Relaxed structures: PtCu

In PtCu, every Cu atom was replaced by Al, Fe or Ru. Each began in the structure of PtCu, and the atoms and the lattice relaxed within its symmetry.

PtCu (R-3m), relaxed in r2SCAN (VASP):
{"group": "R-3m", "cell": {"a": 2.715, "c": 12.819}, "sites": [["Cu", "3b", 0, 0, 0.5], ["Pt", "3a", 0, 0, 0]]}

PtCu (R-3m), relaxed in OFR2 (VASP):
{"group": "R-3m", "cell": {"a": 2.704, "c": 12.751}, "sites": [["Cu", "3b", 0, 0, 0.5], ["Pt", "3a", 0, 0, 0]]}

PtCu (R-3m), relaxed in rSCAN (GPAW):
{"group": "R-3m", "cell": {"a": 2.718, "c": 12.821}, "sites": [["Cu", "3b", 0, 0, 0.5], ["Pt", "3a", 0, 0, 0]]}

PtCu (R-3m), relaxed in LDA (SIESTA):
{"group": "R-3m", "cell": {"a": 2.672, "c": 12.662}, "sites": [["Cu", "3b", 0, 0, 0.5], ["Pt", "3a", 0, 0, 0]]}

PtAl (R-3m), relaxed in r2SCAN (VASP):
{"group": "R-3m", "cell": {"a": 2.91, "c": 12.102}, "sites": [["Al", "3b", 0, 0, 0.5], ["Pt", "3a", 0, 0, 0]]}

PtAl (R-3m), relaxed in OFR2 (VASP):
{"group": "R-3m", "cell": {"a": 2.899, "c": 12.091}, "sites": [["Al", "3b", 0, 0, 0.5], ["Pt", "3a", 0, 0, 0]]}

PtFe (R-3m), spin-polarized, unstable to distortion according to a learned potential, relaxed in r2SCAN (VASP):
{"group": "R-3m", "cell": {"a": 2.73, "c": 13.012}, "sites": [["Fe", "3b", 0, 0, 0.5], ["Pt", "3a", 0, 0, 0]]}

PtFe (R-3m), spin-polarized, unstable to distortion according to a learned potential, relaxed in OFR2 (VASP):
{"group": "R-3m", "cell": {"a": 2.699, "c": 12.985}, "sites": [["Fe", "3b", 0, 0, 0.5], ["Pt", "3a", 0, 0, 0]]}

PtRu (R-3m), relaxed in r2SCAN (VASP):
{"group": "R-3m", "cell": {"a": 2.736, "c": 13.352}, "sites": [["Pt", "3a", 0, 0, 0], ["Ru", "3b", 0, 0, 0.5]]}

PtRu (R-3m), relaxed in OFR2 (VASP):
{"group": "R-3m", "cell": {"a": 2.725, "c": 13.291}, "sites": [["Pt", "3a", 0, 0, 0], ["Ru", "3b", 0, 0, 0.5]]}

PtRu (R-3m), relaxed in rSCAN (GPAW):
{"group": "R-3m", "cell": {"a": 2.733, "c": 13.344}, "sites": [["Pt", "3a", 0, 0, 0], ["Ru", "3b", 0, 0, 0.5]]}

PtAl (R-3m), held on the lattice of PtCu, relaxed in r2SCAN (VASP):
{"group": "R-3m", "cell": {"a": 2.715, "c": 12.819}, "sites": [["Al", "3b", 0, 0, 0.5], ["Pt", "3a", 0, 0, 0]]}

PtAl (R-3m), held on the lattice of PtCu, relaxed in PBEsol (VASP):
{"group": "R-3m", "cell": {"a": 2.696, "c": 12.774}, "sites": [["Al", "3b", 0, 0, 0.5], ["Pt", "3a", 0, 0, 0]]}

PtAl (R-3m), held on the lattice of PtCu, relaxed in OFR2 (VASP):
{"group": "R-3m", "cell": {"a": 2.704, "c": 12.751}, "sites": [["Al", "3b", 0, 0, 0.5], ["Pt", "3a", 0, 0, 0]]}
